Relaxed structures: MgZnCl4

In a sheet of MgZnCl4, every Zn atom was replaced by Ca, Cu, Cd or Hg. Each began in the structure of MgZnCl4, and the atoms and the in-plane lattice relaxed within its symmetry.

A sheet of MgZnCl4, relaxed in PBEsol (VASP):
12
Lattice="3.5679 0 0 0 12.3447 0 0 0 15.7644" pbc="T T F"
Cl 1.784 2.105 6.506
Cl 0 5.145 6.534
Cl 1.784 8.179 6.517
Cl 0 11.312 6.499
Mg 1.784 0.022 7.875
Zn 0 3.107 7.868
Zn 1.784 6.149 7.896
Mg 0 9.233 7.89
Cl 0 1.077 9.248
Cl 1.784 4.111 9.23
Cl 0 7.151 9.259
Cl 1.784 10.288 9.265

A sheet of MgCaCl4, relaxed in PBEsol (VASP):
12
Lattice="3.8167 0 0 0 13.3073 0 0 0 15.926" pbc="T T F"
Cl 0 5.498 6.499
Cl 1.908 1.942 6.594
Cl 1.908 9.118 6.559
Cl 0 12.194 6.633
Ca 1.908 6.765 7.915
Mg 0 10.096 7.932
Ca 0 3.212 8.011
Mg 1.908 13.189 7.994
Cl 0 8.036 9.332
Cl 1.908 11.091 9.293
Cl 0 0.859 9.367
Cl 1.908 4.48 9.427

A sheet of MgCuCl4, spin-polarized, unstable to distortion according to a learned potential, relaxed in PBEsol (VASP):
12
Lattice="3.6153 0 0 0 12.0238 0 0 0 15.7751" pbc="T T F"
Cl 1.808 2.061 6.397
Cl 0 10.93 6.479
Cl 0 4.94 6.607
Cl 1.808 7.852 6.661
Mg 1.808 0.051 7.757
Cu 0 3.008 7.756
Cu 1.808 6.007 8.019
Mg 0 8.964 8.018
Cl 0 1.163 9.114
Cl 1.808 4.075 9.168
Cl 1.808 10.109 9.296
Cl 0 6.954 9.379

A sheet of MgCdCl4, relaxed in PBEsol (VASP):
12
Lattice="3.7086 0 0 0 12.9064 0 0 0 15.898" pbc="T T F"
Cl 1.854 2.003 6.547
Cl 0 5.359 6.484
Cl 1.854 8.743 6.539
Cl 0 11.835 6.6
Cd 1.854 6.504 7.924
Mg 0 9.734 7.927
Cd 0 3.173 7.974
Mg 1.854 12.85 7.971
Cl 1.854 10.749 9.298
Cl 0 0.934 9.359
Cl 1.854 4.318 9.414
Cl 0 7.674 9.351

A sheet of MgHgCl4, unstable to distortion according to a learned potential, relaxed in PBEsol (VASP):
12
Lattice="3.726 0 0 0 13.1187 0 0 0 15.9371" pbc="T T F"
Cl 0 5.408 6.445
Cl 1.863 8.992 6.46
Cl 0 12.077 6.644
Cl 1.863 2.003 6.663
Hg 1.863 6.645 7.803
Mg 0 9.922 7.877
Hg 0 3.192 8.135
Mg 1.863 13.032 8.061
Cl 0 7.833 9.274
Cl 1.863 10.878 9.293
Cl 0 0.844 9.477
Cl 1.863 4.428 9.492

A sheet of MgCdCl4, held on the lattice of MgZnCl4, relaxed in PBEsol (VASP):
12
Lattice="3.5679 0 0 0 12.3449 0 0 0 15.7644" pbc="T T F"
Cl 0 5.132 6.329
Cl 1.784 1.922 6.382
Cl 1.784 8.355 6.429
Cl 0 11.316 6.479
Cd 0 3.048 7.886
Cd 1.784 6.208 7.879
Mg 0 9.297 7.88
Mg 1.784 12.303 7.885
Cl 0 0.901 9.335
Cl 1.784 10.285 9.286
Cl 1.784 4.124 9.435
Cl 0 7.334 9.383
